Relaxed structures: Mg2GaSbN4

In Mg2GaSbN4, a fraction x of the Sb atoms was replaced by Bi. Every composition used one cell of 16 atoms with 2 of these sites, and the atoms and the lattice relaxed.

Mg2GaSbN4 (Pmc21), relaxed in r2SCAN (VASP):
{"group": "Pmc2_1", "cell": {"a": 6.597, "b": 5.861, "c": 5.354}, "sites": [["Ga", "2a", 0, 0.3539, 0.0065], ["Mg", "4c", 0.2356, 0.1682, 0.4939], ["N", "2a", 0, 0.3486, 0.3627], ["N", "2b", 0.5, 0.345, 0.3735], ["N", "4c", 0.2473, 0.1733, 0.8861], ["Sb", "2b", 0.5, 0.326, 0.9933]]}

Mg2GaSbN4 (Pmc21), relaxed in optPBE-vdW (VASP):
{"group": "Pmc2_1", "cell": {"a": 6.679, "b": 5.916, "c": 5.422}, "sites": [["Ga", "2a", 0, 0.3547, 0.0079], ["Mg", "4c", 0.2358, 0.1686, 0.4942], ["N", "2a", 0, 0.3474, 0.3635], ["N", "2b", 0.5, 0.3427, 0.3746], ["N", "4c", 0.2465, 0.1718, 0.8845], ["Sb", "2b", 0.5, 0.3251, 0.9926]]}

Mg4Ga2BiSbN8 (Pm), relaxed in PBEsol (VASP):
{"group": "Pm", "cell": {"a": 5.403, "b": 6.658, "c": 5.896, "beta": 90.05}, "sites": [["Bi", "1b", 0.0077, 0.5, 0.6724], ["Ga", "1a", 0.494, 0, 0.3501], ["Ga", "1a", 0.9943, 0, 0.642], ["Mg", "2c", 0.0052, 0.2321, 0.1669], ["Mg", "2c", 0.5071, 0.2319, 0.8271], ["N", "1a", 0.141, 0, 0.3479], ["N", "1a", 0.6416, 0, 0.6436], ["N", "1b", 0.1276, 0.5, 0.3232], ["N", "1b", 0.6049, 0.5, 0.6515], ["N", "2c", 0.1178, 0.2324, 0.8294], ["N", "2c", 0.6155, 0.2457, 0.1689], ["Sb", "1b", 0.5056, 0.5, 0.317]]}

Mg4Ga2BiSbN8 (Pm), relaxed in optPBE-vdW (VASP):
{"group": "Pm", "cell": {"a": 5.472, "b": 6.746, "c": 5.942, "beta": 90.06}, "sites": [["Bi", "1b", 0.008, 0.5, 0.6735], ["Ga", "1a", 0.4927, 0, 0.3504], ["Ga", "1a", 0.993, 0, 0.6421], ["Mg", "2c", 0.0049, 0.2325, 0.1671], ["Mg", "2c", 0.5067, 0.2322, 0.8269], ["N", "1a", 0.139, 0, 0.3456], ["N", "1a", 0.6398, 0, 0.6463], ["N", "1b", 0.1278, 0.5, 0.3203], ["N", "1b", 0.6031, 0.5, 0.6529], ["N", "2c", 0.12, 0.2317, 0.8311], ["N", "2c", 0.6177, 0.2462, 0.1675], ["Sb", "1b", 0.5059, 0.5, 0.3157]]}

Mg2GaBiN4 (Pmc21), relaxed in PBEsol (VASP):
{"group": "Pmc2_1", "cell": {"a": 6.728, "b": 5.919, "c": 5.44}, "sites": [["Bi", "2b", 0.5, 0.318, 0.9931], ["Ga", "2a", 0, 0.3534, 0.0051], ["Mg", "4c", 0.2285, 0.1714, 0.4937], ["N", "2a", 0, 0.3544, 0.3563], ["N", "2b", 0.5, 0.3278, 0.3927], ["N", "4c", 0.2318, 0.1665, 0.8807]]}

Mg2GaBiN4 (Pmc21), relaxed in optPBE-vdW (VASP):
{"group": "Pmc2_1", "cell": {"a": 6.82, "b": 5.968, "c": 5.513}, "sites": [["Bi", "2b", 0.5, 0.3168, 0.993], ["Ga", "2a", 0, 0.3534, 0.0062], ["Mg", "4c", 0.2286, 0.1716, 0.494], ["N", "2a", 0, 0.3521, 0.3581], ["N", "2b", 0.5, 0.325, 0.394], ["N", "4c", 0.2311, 0.1648, 0.8783]]}
